Crystal record: MgGd2Pd2 (P4/mbm)

The starting structure is that of MgCe2Ni2 (P4/mbm), with Ce replaced by Gd, and Ni replaced by Pd.

Method
VASP relaxed the atoms and the lattice in PBE+U, with PBE PAW potentials (Mg, Pd, Gd), a 520 eV cutoff, Gaussian smearing of 0.1 eV, U = 6 eV on Gd f and 4×4×7 k-points along the computed cell's own vectors. The spins are collinear and spin–orbit coupling is left out, so no moment has an orbital part. An atom's moment is the part within a sphere round it, so the atoms' moments needn't add up to the cell's. In a test, a search of spin orders like the one below ended with antiparallel spins for three in four known antiferromagnets, and with parallel ones for seven in eight ferromagnets.

Computing times, on virtual CPUs of a shared Intel Xeon server
Method | k-points | Work | Runs | Total CPU time
PBE+U (VASP) | 4×4×7 | 1 cell of 10 atoms, relaxed | 6 | 27 h
A total includes any relaxation, mostly from another method's geometry, and further runs for band edges, spin states, other properties or references, whose cells and meshes can differ.

The PBE+U formation energy is against the pure elements, each relaxed by the same method, and has no fitted corrections. In a test on known compounds, such values lay typically 0.05 eV per atom from measured enthalpies, and over 0.18 in one case of ten. It doesn't show whether the crystal is stable against other compounds.

Structure
The crystal is tetragonal (P4/mbm). Its 10-atom cell in JSON:
{"lattice_angstrom": [[7.7334, 0.0, 0.0], [0.0, 7.7334, 0.0], [0.0, 0.0, 3.8774]], "species": ["Mg", "Mg", "Pd", "Pd", "Pd", "Pd", "Gd", "Gd", "Gd", "Gd"], "fractional": [[0.5, 0.5, 0.0], [0.0, 0.0, 0.0], [0.6311, 0.1311, 0.0], [0.8689, 0.6311, 0.0], [0.3689, 0.8689, 0.0], [0.1311, 0.3689, 0.0], [0.8303, 0.3303, 0.5], [0.6697, 0.8303, 0.5], [0.3303, 0.1697, 0.5], [0.1697, 0.6697, 0.5]]}

Spin moments in μB, in the same order of atoms:
PBE+U: 0.01 0.01 0.00 0.00 0.00 0.00 6.97 6.97 6.97 6.97

Results
Net spin moment of the 10-atom cell: PBE+U gives 29.78 μB
Formation energy: PBE+U gives −0.718 eV/atom
Volume: PBE+U gives 23.19 Å³ per atom

In PBE+U the state given has parallel spins, and no gap or one of under 0.1 eV. Its spins started with sizes of 7 μB on Gd. The crystal was first relaxed from a start with parallel spins, and two other patterns of signs were then tried at that geometry. The first state is the one given. The nearest other had antiparallel spins that cancel, and lay 2 meV per atom of Gd above it. So small a difference leaves the true order open. The relaxation kept the symmetry of the atoms and their starting spins. Any distortions of under 0.02 Å were then averaged out.